Relaxed structures: WTiO4

In WTiO4, every Ti atom was replaced by V, Mo or Hf. Each began in the structure of WTiO4, and the atoms and the lattice relaxed within its symmetry.

WMoO4 (P2/c), held on the lattice of WTiO4, relaxed in PBE (VASP):
{"group": "P2/c", "cell": {"a": 4.741, "b": 5.644, "c": 4.894, "beta": 93.03}, "sites": [["Mo", "2f", 0.5, 0.3964, 0.25], ["O", "4g", 0.2484, 0.3573, 0.9022], ["O", "4g", 0.2498, 0.1465, 0.4153], ["W", "2e", 0, 0.1068, 0.75]]}
